Relaxed structures: MgFe2B2

In MgFe2B2, every Mg atom was replaced by Li or Ca. Each began in the structure of MgFe2B2, and the atoms and the lattice relaxed within its symmetry.

MgFe2B2 (I4/mmm), spin-polarized, relaxed in r2SCAN (our DFT code):
{"group": "I4/mmm", "cell": {"a": 3.377, "c": 8.767}, "sites": [["B", "4e", 0, 0, 0.3981], ["Fe", "4d", 0, 0.5, 0.25], ["Mg", "2a", 0, 0, 0]]}

LiFe2B2 (I4/mmm), spin-polarized, relaxed in LDA (our DFT code):
{"group": "I4/mmm", "cell": {"a": 3.29, "c": 8.346}, "sites": [["B", "4e", 0, 0, 0.3962], ["Fe", "4d", 0, 0.5, 0.25], ["Li", "2a", 0, 0, 0]]}

LiFe2B2 (I4/mmm), spin-polarized, relaxed in r2SCAN (our DFT code):
{"group": "I4/mmm", "cell": {"a": 3.381, "c": 8.433}, "sites": [["B", "4e", 0, 0, 0.3978], ["Fe", "4d", 0, 0.5, 0.25], ["Li", "2a", 0, 0, 0]]}

CaFe2B2 (I4/mmm), spin-polarized, relaxed in LDA (our DFT code):
{"group": "I4/mmm", "cell": {"a": 3.56, "c": 9.606}, "sites": [["B", "4e", 0, 0, 0.3296], ["Ca", "2a", 0, 0, 0], ["Fe", "4d", 0, 0.5, 0.25]]}

CaFe2B2 (I4/mmm), spin-polarized, relaxed in r2SCAN (our DFT code):
{"group": "I4/mmm", "cell": {"a": 3.603, "c": 10.012}, "sites": [["B", "4e", 0, 0, 0.3307], ["Ca", "2a", 0, 0, 0], ["Fe", "4d", 0, 0.5, 0.25]]}

LiFe2B2 (I4/mmm), held on the lattice of MgFe2B2, spin-polarized, relaxed in PBEsol (VASP):
{"group": "I4/mmm", "cell": {"a": 3.365, "c": 8.629}, "sites": [["B", "4e", 0, 0, 0.3965], ["Fe", "4d", 0, 0.5, 0.25], ["Li", "2a", 0, 0, 0]]}

LiFe2B2 (I4/mmm), held on the lattice of MgFe2B2, spin-polarized, relaxed in LDA (our DFT code):
{"group": "I4/mmm", "cell": {"a": 3.333, "c": 8.525}, "sites": [["B", "4e", 0, 0, 0.3954], ["Fe", "4d", 0, 0.5, 0.25], ["Li", "2a", 0, 0, 0]]}

LiFe2B2 (I4/mmm), held on the lattice of MgFe2B2, spin-polarized, relaxed in r2SCAN (our DFT code):
{"group": "I4/mmm", "cell": {"a": 3.377, "c": 8.767}, "sites": [["B", "4e", 0, 0, 0.4], ["Fe", "4d", 0, 0.5, 0.25], ["Li", "2a", 0, 0, 0]]}
